Relaxed structures from a DFT study of Fe on Sr's site in SrTiO3 (Pm-3m)

They can include metastable forms and reference structures, such as a clean host or a free molecule. Learned potentials proposed many of the starting structures, and made any amorphous part.

A periodic cell (FeO78Sr25Ti26, charge +2, atomic moments summing to 3.8 μB), relaxed in r2SCAN:
130
Lattice="11.72 3.9067 0 0 11.72 -3.9067 3.9067 0 11.72" pbc="T T T"
O 5.97 13.692 -3.894
O 1.387 11.739 -2.13
O 7.793 9.645 -2.002
Ti 1.9 9.707 -1.955
O 11.702 13.321 -1.988
Ti 9.836 13.603 -1.972
O 2.125 7.824 -1.917
O 5.719 7.833 -1.934
Ti 9.755 9.747 -1.928
Ti 5.833 9.802 -1.936
O 11.709 9.901 -1.87
O 3.852 10.018 -1.898
O 6.029 11.749 -1.947
O 9.562 11.726 -1.939
O 7.824 13.926 -1.853
Sr 7.843 3.859 -0.052
O 1.387 1.774 0.024
Sr 3.945 3.949 -0.018
O 10.3 5.682 0.02
O 2.03 5.871 0.018
O 5.728 5.863 0.017
Sr 3.902 7.835 0.019
Sr 7.751 7.888 -0.002
Sr 11.714 7.903 0.018
O 5.886 9.783 0.004
O 9.705 9.791 0.015
O 1.868 9.864 -0.021
Sr 7.8 11.721 0.011
Sr 11.711 11.72 0.03
O 9.836 13.762 -0.027
Sr 3.948 11.695 0.068
Fe 11.711 4.692 0.794
O 3.834 1.728 1.747
O 10.308 3.926 1.772
O 7.859 5.62 1.757
O 7.799 13.592 1.824
Ti 5.928 1.973 1.945
O 2.126 3.884 1.903
O 1.828 7.814 1.921
O 9.581 7.787 1.901
O 11.715 9.633 1.912
O 3.892 9.66 1.898
O 9.857 11.727 1.943
O 5.656 3.9 1.974
Ti 1.937 5.922 1.97
Ti 5.816 5.858 1.971
O 6.011 7.793 1.951
Ti 1.937 9.796 1.992
Ti 5.854 9.761 2
Ti 9.746 9.83 1.97
O 7.808 9.882 2.009
O 2.008 11.725 2.009
O 5.763 11.72 1.989
Ti 9.74 13.708 1.962
O 11.694 13.746 2.038
Ti 2.049 2.048 2.061
O 3.911 6.004 2.071
Ti 9.659 5.956 2.068
O 11.707 6.095 2.197
O 2.13 1.878 3.898
O 5.701 1.948 3.909
O 6.003 5.85 3.907
O 9.577 5.789 3.897
O 5.792 9.728 3.905
O 9.813 9.757 3.899
O 13.598 9.753 3.901
Sr 3.904 11.66 3.92
Sr 7.793 11.718 3.911
Sr 11.712 11.751 3.938
O 13.718 13.63 3.901
O 9.598 13.663 3.921
Sr 7.761 3.899 3.988
Sr 11.712 3.906 3.998
Sr 3.931 3.962 3.973
Sr 3.896 7.841 3.951
Sr 7.749 7.876 3.984
Sr 11.705 7.898 3.99
O 11.708 5.809 5.697
O 3.907 5.81 5.789
O 9.805 7.803 5.837
O 13.618 7.798 5.828
O 7.8 9.705 5.803
O 5.935 11.707 5.791
O 11.683 13.601 5.761
Ti 5.84 1.959 5.86
O 5.905 3.898 5.864
O 9.693 3.912 5.91
Ti 5.865 5.89 5.886
Ti 9.768 5.88 5.938
Ti 13.662 5.883 5.922
O 5.806 7.793 5.865
O 3.883 9.752 5.877
Ti 5.798 9.814 5.932
Ti 9.722 9.781 5.878
O 11.705 9.808 5.928
Ti 13.659 9.798 5.872
O 9.674 11.72 5.867
O 13.703 11.699 5.865
Ti 9.756 13.676 5.877
Ti 13.693 13.71 5.912
O 3.891 2.01 6.039
O 7.819 5.906 6.014
O 6.039 1.985 7.83
Sr 3.91 3.948 7.81
Sr 7.805 3.913 7.84
Sr 11.701 3.883 7.837
O 5.762 5.838 7.844
O 9.934 5.891 7.836
O 13.446 5.904 7.825
Sr 3.901 7.788 7.785
Sr 7.806 7.816 7.835
Sr 11.703 7.853 7.838
O 5.945 9.698 7.811
O 13.731 9.726 7.832
O 9.682 9.765 7.819
Sr 7.777 11.677 7.767
Sr 11.705 11.7 7.794
O 13.523 13.611 7.807
O 3.883 1.917 9.407
Ti 5.806 1.927 9.71
O 13.55 3.896 9.692
O 7.813 5.754 9.676
Ti 13.739 5.832 9.734
O 9.824 3.915 9.761
Ti 5.875 5.842 9.79
Ti 9.793 5.876 9.819
O 5.749 3.888 9.865
O 13.76 7.792 9.869
O 7.739 2.018 10.006
O 11.748 5.947 10.015

A periodic cell (FeO78Sr25Ti26, charge -1, atomic moments summing to 3 μB), relaxed in r2SCAN:
130
Lattice="11.72 3.9067 0 0 11.72 -3.9067 3.9067 0 11.72" pbc="T T T"
O 7.816 13.708 -2.055
O 1.99 7.809 -2.029
Ti 1.915 9.8 -1.968
O 3.923 9.769 -2.019
Ti 9.759 9.809 -1.952
O 5.879 11.723 -2.043
Ti 9.781 13.696 -2.003
O 5.859 7.81 -1.855
O 7.819 9.745 -1.867
Ti 5.837 9.773 -1.949
O 2.005 11.713 -1.811
O 9.737 11.715 -1.77
O 11.73 13.606 -1.817
O 2.22 1.908 0.007
O 5.734 2.044 0.005
Sr 3.905 3.918 0.004
Sr 7.74 3.899 -0.002
Fe 10.993 4.635 0.018
O 5.996 5.792 0.002
O 1.851 5.96 0.01
O 9.537 6.093 0.005
Sr 3.893 7.829 -0.004
Sr 7.764 7.871 0.003
Sr 11.731 7.882 -0.003
O 9.85 9.623 0.01
O 2.049 9.661 0.016
O 5.792 9.855 0.01
Sr 3.911 11.711 0.01
Sr 7.806 11.739 -0.002
Sr 11.728 11.729 0.006
O 9.663 13.857 -0.006
O 9.823 3.897 1.67
O 11.734 5.822 1.669
O 3.907 5.875 1.835
O 1.952 11.728 1.833
O 9.759 11.735 1.807
Ti 1.939 1.927 1.911
O 1.94 3.908 1.857
O 5.873 7.815 1.877
O 7.822 9.772 1.881
Ti 9.76 13.687 1.934
O 11.719 13.679 1.859
Ti 5.846 1.962 1.967
O 5.847 3.916 2.032
Ti 1.957 5.854 1.966
Ti 5.852 5.868 1.956
Ti 9.738 5.9 1.974
Ti 1.954 9.777 1.963
Ti 5.858 9.779 1.985
Ti 9.769 9.783 1.955
O 11.722 9.791 2.05
O 5.857 11.726 2.049
O 3.914 1.956 2.127
O 7.816 5.833 2.124
O 1.955 7.826 2.097
O 9.793 7.821 2.124
O 3.91 9.772 2.055
O 5.994 1.876 3.92
O 1.764 2.065 3.903
Sr 3.899 3.903 3.906
Sr 7.778 3.902 3.925
Sr 11.743 3.885 3.877
O 2.061 5.731 3.911
O 9.948 5.699 3.89
O 5.722 5.931 3.908
Sr 3.906 7.825 3.916
Sr 7.786 7.849 3.932
Sr 11.729 7.852 3.923
O 5.949 9.688 3.911
O 9.693 9.915 3.908
Sr 3.925 11.701 3.946
Sr 7.81 11.733 3.913
Sr 11.732 11.739 3.921
O 9.892 13.56 3.904
O 13.587 13.85 3.934
O 3.897 1.961 5.703
O 7.823 5.857 5.706
O 9.781 7.806 5.72
O 5.933 11.713 5.748
O 13.667 11.713 5.695
O 5.86 3.906 5.793
Ti 13.668 5.865 5.838
O 3.92 9.709 5.751
O 11.724 9.762 5.774
Ti 9.753 13.677 5.847
Ti 5.844 1.965 5.885
Ti 5.862 5.89 5.856
Ti 9.772 5.857 5.863
O 5.88 7.804 5.933
O 7.83 9.745 5.934
Ti 5.819 9.819 5.909
Ti 9.747 9.775 5.857
Ti 13.671 9.801 5.87
Ti 13.691 13.701 5.91
O 7.806 1.958 6.002
O 9.763 3.913 5.995
O 3.91 5.865 5.982
O 11.722 5.861 6.033
O 13.675 7.808 6.002
O 9.761 11.726 5.978
O 11.724 13.69 5.971
O 5.667 2.033 7.835
Sr 3.914 3.946 7.8
Sr 7.8 3.907 7.82
Sr 11.706 3.895 7.798
O 13.855 5.702 7.84
O 5.988 5.784 7.816
O 9.616 5.978 7.809
Sr 3.938 7.834 7.819
Sr 7.792 7.846 7.817
Sr 11.709 7.846 7.803
O 9.85 9.664 7.812
O 5.844 9.793 7.822
O 13.583 9.923 7.817
Sr 7.806 11.701 7.82
Sr 11.698 11.734 7.814
O 13.73 13.404 7.821
O 7.819 1.982 9.609
O 11.723 5.848 9.598
O 13.718 7.817 9.606
O 9.779 3.915 9.671
O 3.91 5.892 9.673
Ti 13.644 5.909 9.736
Ti 5.843 1.938 9.819
Ti 5.861 5.879 9.769
Ti 9.756 5.87 9.76
O 5.824 3.907 9.856
O 7.818 5.837 9.899
O 3.918 1.889 10.073
O 13.718 3.9 10.056

A periodic cell (FeO78Sr25Ti26, charge +1, atomic moments summing to 4.8 μB), relaxed in r2SCAN:
130
Lattice="11.72 3.9067 0 0 11.72 -3.9067 3.9067 0 11.72" pbc="T T T"
O 1.519 11.719 -2.085
O 7.791 9.643 -2.018
Ti 1.906 9.766 -1.958
O 6.023 11.746 -1.96
O 11.703 13.369 -2.001
Ti 9.832 13.666 -1.972
O 2.107 7.82 -1.937
O 5.718 7.831 -1.945
Ti 5.838 9.802 -1.942
Ti 9.755 9.782 -1.939
O 11.707 9.896 -1.875
O 3.862 9.994 -1.898
O 9.574 11.723 -1.949
O 7.818 13.906 -1.854
O 1.518 1.823 -0.008
Sr 3.933 3.945 -0.022
Sr 7.845 3.876 -0.043
O 10.162 5.734 -0.007
O 2.035 5.864 0.008
O 5.722 5.862 0.006
Sr 3.893 7.843 0.003
Sr 7.764 7.884 -0.007
Sr 11.714 7.891 0.002
O 1.868 9.826 -0.018
O 5.896 9.783 -0.006
O 9.694 9.778 0.007
Sr 7.804 11.73 0.002
Sr 11.71 11.736 0.011
O 9.838 13.731 -0.02
Sr 3.937 11.709 0.057
Fe 11.714 4.64 0.738
O 3.859 1.751 1.761
O 10.175 3.905 1.813
O 7.835 5.646 1.77
O 7.801 13.582 1.818
O 2.112 3.886 1.908
O 1.817 7.809 1.924
O 6.007 7.798 1.937
O 9.593 7.788 1.913
O 11.712 9.626 1.892
O 3.894 9.651 1.883
O 9.869 11.723 1.943
Ti 2.054 2.029 2.037
Ti 5.921 1.976 1.955
O 5.66 3.905 1.962
Ti 1.931 5.914 1.965
Ti 5.808 5.865 1.966
Ti 9.652 5.937 2.041
Ti 1.937 9.797 1.986
Ti 5.85 9.768 1.99
Ti 9.745 9.824 1.964
O 7.809 9.884 2.009
O 2.022 11.722 1.98
O 5.751 11.718 1.973
Ti 9.743 13.705 1.96
O 11.696 13.76 2.038
O 3.904 6.008 2.065
O 11.705 6.037 2.123
O 2.106 1.901 3.886
O 5.708 1.948 3.897
O 9.595 5.806 3.888
O 5.995 5.854 3.896
Sr 3.893 7.845 3.945
O 5.786 9.732 3.894
O 9.823 9.757 3.894
O 13.585 9.75 3.893
Sr 3.9 11.685 3.928
Sr 7.79 11.728 3.913
Sr 11.712 11.749 3.932
O 13.729 13.637 3.891
O 9.606 13.665 3.911
Sr 7.767 3.905 3.977
Sr 11.715 3.911 3.978
Sr 3.925 3.951 3.969
Sr 7.752 7.873 3.97
Sr 11.707 7.872 3.966
O 11.705 5.794 5.695
O 11.687 13.594 5.748
O 3.904 5.799 5.77
O 5.795 7.797 5.849
O 9.816 7.804 5.83
O 13.601 7.802 5.824
O 7.802 9.696 5.789
O 5.943 11.707 5.783
O 13.713 11.7 5.846
Ti 5.843 1.964 5.885
O 5.918 3.902 5.85
O 9.679 3.912 5.891
Ti 5.856 5.893 5.88
Ti 9.764 5.881 5.924
Ti 13.659 5.887 5.93
O 3.884 9.767 5.876
Ti 5.803 9.819 5.921
Ti 9.727 9.781 5.872
O 11.705 9.82 5.927
Ti 13.657 9.8 5.866
O 9.668 11.72 5.859
Ti 9.76 13.681 5.876
Ti 13.689 13.718 5.903
O 3.889 2.02 6.01
O 7.815 5.92 5.996
O 6.018 1.977 7.813
Sr 3.905 3.944 7.82
Sr 7.795 3.909 7.838
Sr 11.706 3.895 7.834
O 5.752 5.847 7.825
O 9.92 5.889 7.823
O 13.466 5.891 7.808
Sr 3.898 7.81 7.789
Sr 7.8 7.824 7.83
Sr 11.715 7.846 7.836
O 5.947 9.701 7.8
O 13.737 9.74 7.817
O 9.677 9.764 7.811
Sr 7.774 11.693 7.774
Sr 11.709 11.711 7.793
O 13.523 13.61 7.798
O 9.88 13.693 7.815
O 3.884 1.912 9.449
O 13.544 3.896 9.689
O 7.81 5.753 9.66
Ti 5.807 1.945 9.763
O 5.75 3.898 9.82
O 9.831 3.915 9.751
Ti 5.874 5.874 9.779
Ti 9.786 5.879 9.808
Ti 13.733 5.852 9.784
O 13.756 7.803 9.821
O 7.756 2.027 9.969
O 11.731 5.957 9.975

A periodic cell (FeO36Sr11Ti12, atomic moments summing to 3.9 μB), relaxed in r2SCAN:
60
Lattice="3.9067 7.8133 3.9067 3.9067 3.9067 -7.8133 -3.9067 7.8133 -3.9067" pbc="T T T"
Fe 0.519 11.634 -11.054
Ti 2.012 9.735 -9.692
O -0.028 10.023 -9.708
Ti 1.985 13.713 -9.711
Sr -0.033 7.833 -7.779
Sr 3.911 7.772 -7.781
O 2.027 9.668 -7.823
Sr 3.919 11.727 -7.761
O 1.775 13.767 -7.822
Sr 3.901 15.692 -7.784
Sr -0.008 11.729 -7.731
O 3.877 5.48 -6.115
O 3.864 13.605 -5.986
O 5.701 15.68 -5.996
O 5.648 7.785 -5.942
O -0.005 9.658 -5.941
O 1.834 11.728 -5.945
Ti 1.943 5.837 -5.835
O 2.118 7.791 -5.791
Ti -1.97 9.729 -5.813
Ti 1.972 9.78 -5.801
Ti 5.879 9.81 -5.794
O 3.872 9.893 -5.767
Ti 5.889 13.646 -5.789
Ti 1.978 13.715 -5.82
O 2.054 15.653 -5.783
O -0.044 6.008 -5.714
O 1.873 2.066 -3.933
Sr 0.018 3.885 -3.891
O 2.095 5.801 -3.936
O -2.235 6.201 -3.916
Sr 0.017 7.821 -3.882
O -1.879 9.659 -3.926
O 5.876 9.662 -3.923
O 1.836 9.859 -3.892
Sr -0.002 11.726 -3.914
Sr 3.885 11.735 -3.898
O 2.034 13.588 -3.901
O 5.664 13.814 -3.931
Sr 3.886 7.858 -3.847
O 1.844 15.657 -2.161
O -0.031 5.741 -2.131
O -0.059 13.54 -2.117
O 1.793 7.829 -2.016
O 3.866 9.665 -2.02
O 5.582 11.734 -2.02
O -0.037 2.119 -1.921
O 2.051 3.914 -1.889
Ti 1.97 5.859 -1.896
Ti 1.966 9.78 -1.888
Ti 5.865 9.839 -1.929
O -0.035 9.945 -1.853
Ti 1.926 13.721 -1.927
O 3.879 5.984 -1.831
O -1.773 7.829 -1.838
O 2.032 11.776 -1.805
O 1.782 5.916 -0.02
Sr 3.887 7.84 0.026
O 1.997 9.702 -0.003
O 1.979 7.829 1.975

A periodic cell (FeO78Sr25Ti26, atomic moments summing to 3.8 μB), relaxed in r2SCAN:
130
Lattice="11.72 3.9067 0 0 11.72 -3.9067 3.9067 0 11.72" pbc="T T T"
Fe 0.581 11.661 -3.264
O 1.775 7.847 -2.14
O 3.869 9.613 -2.119
O 7.774 13.489 -2.055
Ti 5.874 9.771 -1.966
Ti 9.774 9.768 -1.975
O 5.667 11.713 -2.031
Ti 9.773 13.706 -1.984
O 5.947 7.818 -1.926
Ti 2 9.714 -1.909
O 7.789 9.906 -1.89
O 9.909 11.731 -1.922
O 11.68 13.933 -1.93
O 2.148 11.724 -1.834
O 1.996 1.765 -0.05
O 5.756 2.005 -0.023
Sr 3.913 3.894 -0.032
Sr 7.803 3.893 -0.04
O 5.919 5.794 -0.022
O 9.596 5.937 -0.044
O 1.847 5.974 -0.031
Sr 3.911 7.783 -0.001
Sr 7.799 7.807 -0.03
Sr 11.687 7.766 -0.047
O 2.008 9.638 -0.039
O 9.833 9.709 -0.023
O 5.744 9.823 -0.029
Sr 3.927 11.719 0.023
Sr 7.814 11.724 -0.008
Sr 11.695 11.701 -0.005
O 9.675 13.704 -0.031
O 11.693 5.44 1.693
O 1.726 3.873 1.801
O 5.698 7.802 1.846
O 7.802 9.616 1.842
O 11.703 13.565 1.836
O 9.458 3.892 1.915
O 3.878 5.691 1.851
Ti 9.75 5.799 1.916
Ti 1.935 5.868 1.932
Ti 5.86 5.854 1.943
Ti 5.848 9.748 1.949
Ti 9.767 9.732 1.934
O 9.637 11.703 1.886
Ti 9.752 13.653 1.93
Ti 5.89 1.943 1.952
Ti 1.999 1.984 1.985
O 3.873 2.136 1.999
O 5.997 3.909 2.005
O 7.796 6.026 2.016
O 2.062 7.798 2.008
O 9.961 7.773 1.965
Ti 1.941 9.769 1.985
O 3.888 9.871 2.013
O 11.701 9.9 2.026
O 5.943 11.707 2.013
O 5.909 1.872 3.875
O 1.787 2.051 3.857
Sr 3.913 3.925 3.916
Sr 7.797 3.898 3.916
Sr 11.713 3.912 3.949
O 2.018 5.757 3.872
O 9.884 5.812 3.857
O 5.755 5.971 3.892
Sr 3.888 7.81 3.89
Sr 7.804 7.808 3.902
Sr 11.7 7.846 3.921
O 5.939 9.639 3.884
O 9.639 9.784 3.888
Sr 3.878 11.731 3.907
Sr 7.812 11.715 3.889
Sr 11.701 11.736 3.906
O 9.822 13.623 3.872
O 13.545 13.73 3.862
O 5.812 11.728 5.591
O 3.88 1.869 5.73
O 5.766 3.918 5.733
O 13.573 3.897 5.739
O 7.797 5.806 5.729
O 3.868 9.669 5.678
O 11.696 9.699 5.747
O 13.577 11.714 5.75
Ti 9.76 5.851 5.84
O 9.68 7.806 5.792
Ti 5.814 9.799 5.846
Ti 13.653 9.79 5.84
Ti 9.751 13.672 5.843
Ti 5.848 1.958 5.869
O 7.794 2.039 5.899
O 9.824 3.9 5.87
O 3.888 5.936 5.92
Ti 5.843 5.867 5.859
O 11.697 5.928 5.926
Ti 13.659 5.873 5.881
O 13.728 7.812 5.898
Ti 9.738 9.761 5.854
O 9.797 11.711 5.876
O 11.682 13.732 5.898
Ti 13.691 13.715 5.887
O 5.896 7.844 6.018
O 7.771 9.82 5.979
O 5.755 2.081 7.761
Sr 3.881 3.906 7.794
Sr 7.8 3.876 7.806
Sr 11.698 3.904 7.808
O 5.937 5.741 7.792
O 13.726 5.8 7.768
O 9.648 5.896 7.783
Sr 3.867 7.843 7.778
Sr 7.828 7.763 7.79
Sr 11.718 7.804 7.802
O 9.852 9.716 7.792
O 13.563 9.835 7.785
O 5.601 10.13 7.781
Sr 7.833 11.709 7.797
Sr 11.71 11.717 7.774
O 13.671 13.579 7.775
O 11.684 5.778 9.634
O 7.785 1.887 9.653
O 9.654 3.909 9.69
O 13.664 3.907 9.728
O 3.887 5.747 9.654
Ti 9.777 5.856 9.747
O 13.542 7.821 9.676
Ti 5.826 1.889 9.778
O 3.875 2.081 9.751
Ti 5.855 5.811 9.752
Ti 13.69 5.831 9.795
O 7.782 5.985 9.826
O 5.936 3.908 9.863

A periodic cell (FeO36Sr11Ti12, atomic moments summing to 3.9 μB), relaxed in r2SCAN:
60
Lattice="3.9067 7.8133 3.9067 3.9067 3.9067 -7.8133 -3.9067 7.8133 -3.9067" pbc="T T T"
O 1.737 11.722 -9.808
Ti 1.93 9.728 -9.691
Ti 1.939 13.729 -9.732
O 1.962 5.957 -7.806
Sr -0.026 7.822 -7.783
Sr 3.885 7.802 -7.774
O -1.889 9.783 -7.792
O 1.746 9.771 -7.809
Sr -0.024 11.741 -7.839
Sr 3.88 11.722 -7.778
O 2.034 13.684 -7.826
Sr 3.888 15.661 -7.778
O 3.827 9.718 -5.991
Ti 1.979 5.847 -5.865
Ti -1.976 9.819 -5.894
O 1.92 11.732 -5.872
O 5.68 11.734 -5.87
O 3.813 17.494 -5.938
O 1.82 7.83 -5.819
Ti 1.954 9.783 -5.812
Ti 5.878 9.823 -5.82
Ti 5.872 13.645 -5.809
Ti 1.941 13.702 -5.844
O 1.798 15.628 -5.837
O 3.818 5.964 -5.663
O -0.096 9.812 -5.694
O 3.814 13.748 -5.719
Sr -0.032 3.936 -3.894
O 1.751 5.831 -3.886
O -1.964 5.946 -3.901
Fe -2.924 7.777 -3.905
Sr 0.095 7.806 -3.897
Sr 3.867 7.829 -3.875
O -2.279 9.681 -3.906
O 5.616 9.707 -3.903
O 2.031 9.818 -3.897
Sr -0.025 11.741 -3.9
Sr 3.923 11.735 -3.897
O 1.749 13.676 -3.893
O 3.829 5.806 -2.085
O -0.095 9.713 -2.129
O 3.808 13.656 -2.059
O 1.927 7.824 -1.982
Ti 5.872 9.811 -1.993
Ti 1.939 13.643 -1.978
O 1.824 3.909 -1.875
Ti 1.941 5.876 -1.931
Ti 1.939 9.773 -1.893
O 1.819 11.737 -1.907
O 5.767 11.727 -1.926
O 1.836 15.638 -1.905
O -0.088 5.927 -1.816
O 3.817 9.818 -1.794
O -0.086 13.7 -1.835
O 2.016 5.914 0.002
Sr 3.887 7.835 0.031
O 1.702 9.754 -0.006
O 3.804 9.79 1.752
O 1.928 3.901 1.883
O 1.909 11.741 1.906

A periodic cell (FeO78Sr25Ti26, atomic moments summing to 3.9 μB), relaxed in r2SCAN:
130
Lattice="11.72 3.9067 0 0 11.72 -3.9067 3.9067 0 11.72" pbc="T T T"
O 1.959 7.811 -2.001
O 7.753 9.714 -2.045
Ti 5.845 9.754 -1.96
O 1.757 11.71 -2.006
O 5.845 11.712 -1.957
O 11.652 13.557 -1.989
Ti 9.786 13.687 -1.978
O 5.745 7.811 -1.931
Ti 1.93 9.724 -1.899
O 3.841 9.827 -1.887
Ti 9.748 9.761 -1.95
O 11.669 9.801 -1.85
O 9.649 11.708 -1.946
O 7.747 13.708 -1.829
O 1.677 1.868 -0.005
Sr 3.901 3.912 -0.001
Sr 7.826 3.91 0.005
O 5.697 5.845 0.006
O 2.006 5.889 -0.009
O 9.77 5.91 0
Sr 3.886 7.799 0.014
Sr 7.798 7.792 -0.001
Sr 11.689 7.784 0.004
O 1.824 9.762 -0.011
O 5.896 9.771 0.003
O 9.614 9.755 0.002
Sr 3.876 11.71 0.013
Sr 7.797 11.718 -0.019
Sr 11.668 11.705 0.015
O 9.806 13.664 0.008
O 3.834 1.882 1.81
O 7.756 13.637 1.839
Ti 5.863 1.951 1.944
O 1.954 3.89 1.893
Ti 5.855 5.849 1.946
O 7.746 5.816 1.861
Ti 9.795 5.813 1.929
O 3.86 9.723 1.867
Ti 9.732 9.733 1.946
O 11.668 9.71 1.855
Ti 5.826 9.756 1.93
Ti 9.727 13.656 1.931
O 13.653 15.621 1.932
Ti 1.943 1.988 1.996
O 5.743 3.897 1.977
O 9.708 3.898 2
Ti 1.927 5.88 1.951
O 1.858 7.807 1.952
O 5.84 7.814 1.958
O 9.653 7.813 1.972
Ti 1.915 9.784 2.005
O 7.757 9.808 2.044
O 5.77 11.715 1.966
O 9.753 11.715 1.957
O 11.67 13.701 2.047
O 3.849 5.895 2.057
O 11.647 5.957 2.124
O 2.035 1.931 3.886
O 5.671 1.938 3.912
Sr 3.872 3.921 3.913
Sr 7.791 3.9 3.894
Sr 11.688 3.898 3.89
O 9.588 5.85 3.916
O 5.907 5.87 3.921
Sr 3.863 7.806 3.906
Sr 7.798 7.779 3.878
Sr 11.678 7.826 3.923
O 13.521 9.742 3.894
O 5.736 9.768 3.918
O 9.798 9.771 3.913
Sr 3.874 11.714 3.941
Sr 7.8 11.709 3.89
Sr 11.689 11.725 3.912
O 9.588 13.661 3.913
O 13.712 13.668 3.895
O 11.669 5.83 5.733
O 11.66 13.649 5.741
Ti 5.816 1.93 5.837
O 3.857 5.845 5.752
Ti 9.735 5.845 5.836
O 13.607 7.802 5.847
Ti 5.84 9.707 5.815
O 7.751 9.763 5.799
O 13.616 11.707 5.833
Ti 9.774 13.671 5.842
O 5.832 3.897 5.859
O 9.682 3.901 5.875
Ti 5.833 5.824 5.861
Ti 13.636 5.87 5.906
O 5.805 7.811 5.906
O 9.72 7.809 5.853
O 3.84 9.724 5.901
Ti 9.75 9.752 5.851
Ti 13.646 9.79 5.859
O 5.735 11.712 5.907
O 9.699 11.711 5.877
Ti 13.692 13.713 5.912
O 3.859 1.972 5.988
O 7.756 5.873 5.979
O 11.668 9.764 5.954
O 5.942 1.936 7.826
Sr 3.852 3.918 7.81
Sr 7.799 3.905 7.8
Sr 11.681 3.905 7.814
O 5.69 5.822 7.82
O 13.488 5.849 7.798
O 9.821 5.869 7.815
Sr 3.881 7.825 7.815
Sr 7.801 7.793 7.811
Sr 11.697 7.801 7.826
O 9.635 9.745 7.818
O 5.809 9.83 7.812
O 13.723 9.772 7.805
Fe 4.919 11.682 7.803
Sr 7.908 11.712 7.81
Sr 11.705 11.708 7.815
O 13.476 13.62 7.812
O 9.83 13.677 7.818
O 3.835 1.983 9.583
Ti 5.848 1.981 9.733
O 13.548 3.902 9.718
O 7.753 5.813 9.655
O 13.637 7.813 9.747
O 5.782 3.892 9.815
O 9.725 3.899 9.763
Ti 13.698 5.835 9.809
Ti 5.847 5.851 9.766
Ti 9.762 5.854 9.759
O 7.74 1.948 9.91
O 11.654 5.889 9.866

A periodic cell (FeO78Sr25Ti26, atomic moments summing to 3.9 μB), relaxed in r2SCAN:
130
Lattice="11.72 3.9067 0 0 11.72 -3.9067 3.9067 0 11.72" pbc="T T T"
Ti 1.932 9.794 -2.002
O 7.887 9.874 -2.042
O 9.94 11.726 -1.974
O 11.788 13.78 -2.037
O 1.907 7.82 -1.947
O 3.979 9.661 -1.86
Ti 5.867 9.766 -1.941
Ti 9.79 9.761 -1.947
O 2.168 11.729 -1.891
O 5.834 11.722 -1.95
O 7.889 13.588 -1.866
Ti 9.778 13.627 -1.898
O 0.063 5.749 -1.837
O 1.959 2.005 0.01
Sr 3.924 3.904 0.004
Sr 7.738 3.894 0.017
O 10.048 5.775 0.018
O 2.122 5.875 0.013
O 5.81 5.861 0.003
Sr 3.932 7.818 -0.006
Sr 7.831 7.838 0.012
Sr 11.76 7.786 0.003
O 1.921 9.762 0.01
O 6.009 9.767 0.002
O 9.733 9.801 0.002
Sr 3.953 11.715 0.008
Sr 7.827 11.715 0.027
Sr 11.776 11.706 0.004
O 9.927 13.667 -0.004
Fe 10.733 3.859 0.06
O 7.885 5.94 1.823
Ti 1.937 1.904 1.918
O 3.972 2.055 1.868
O 9.797 3.909 1.922
O 5.833 7.812 1.949
O 9.91 7.807 1.908
Ti 1.987 9.751 1.916
O 3.962 9.861 1.882
O 11.779 9.856 1.861
Ti 5.851 1.95 1.979
O 1.94 3.92 1.971
O 6.011 3.909 1.96
Ti 1.99 5.835 1.955
Ti 5.889 5.869 1.964
Ti 9.791 5.91 1.996
O 2.104 7.822 1.982
O 7.877 9.675 2.038
Ti 5.897 9.779 1.98
Ti 9.801 9.795 1.956
O 6.016 11.721 1.959
O 9.729 11.723 1.97
Ti 9.806 13.691 1.984
O 3.972 5.782 2.072
O 11.796 5.828 2.136
O 11.775 13.571 2.052
O 5.826 1.947 3.911
O 2.138 1.967 3.931
Sr 3.946 3.9 3.908
Sr 7.84 3.914 3.923
Sr 11.755 3.9 3.884
O 6.043 5.869 3.904
O 9.701 5.858 3.903
Sr 3.955 7.816 3.9
Sr 11.772 7.825 3.914
Sr 7.842 7.853 3.934
O 9.932 9.742 3.898
O 5.849 9.756 3.902
O 13.632 9.776 3.926
Sr 3.943 11.715 3.932
Sr 7.84 11.729 3.922
Sr 11.757 11.703 3.904
O 9.737 13.69 3.906
O 13.806 13.702 3.928
O 7.88 2.051 5.756
O 5.821 3.909 5.849
O 9.935 3.905 5.846
Ti 13.719 5.841 5.819
O 3.968 5.971 5.763
O 11.778 5.959 5.757
O 7.891 9.872 5.763
O 5.866 11.727 5.804
O 9.953 11.724 5.837
Ti 13.687 13.634 5.818
O 11.796 13.805 5.791
Ti 5.901 1.971 5.893
O 13.63 3.907 5.862
Ti 5.902 5.896 5.864
Ti 9.808 5.868 5.884
O 6.048 7.809 5.859
O 9.733 7.807 5.867
O 13.838 7.811 5.889
O 3.983 9.599 5.897
Ti 13.704 9.742 5.867
Ti 5.839 9.811 5.897
Ti 9.782 9.778 5.866
O 13.617 11.728 5.904
Ti 9.772 13.67 5.883
O 3.965 1.853 5.99
O 7.879 5.749 5.975
O 11.79 9.663 5.965
O 6.044 1.971 7.812
Sr 3.969 3.932 7.792
Sr 7.844 3.91 7.84
Sr 11.754 3.899 7.8
O 9.949 5.846 7.819
O 13.611 5.826 7.847
O 5.817 5.864 7.818
Sr 3.941 7.835 7.814
Sr 7.85 7.826 7.815
Sr 11.758 7.82 7.805
O 6.068 9.732 7.81
O 13.843 9.749 7.832
O 9.744 9.779 7.811
Sr 7.813 11.721 7.821
Sr 11.734 11.715 7.818
O 9.918 13.662 7.816
O 13.711 13.734 7.822
O 3.986 2.125 9.61
Ti 13.704 5.879 9.735
O 7.884 5.979 9.664
Ti 5.842 1.939 9.793
O 6.048 3.919 9.775
O 9.725 3.909 9.78
Ti 5.886 5.859 9.77
Ti 9.796 5.866 9.779
O 9.959 7.81 9.761
O 13.621 7.8 9.826
O 7.887 1.849 9.861
O 13.952 3.904 9.853
O 11.801 5.731 9.909
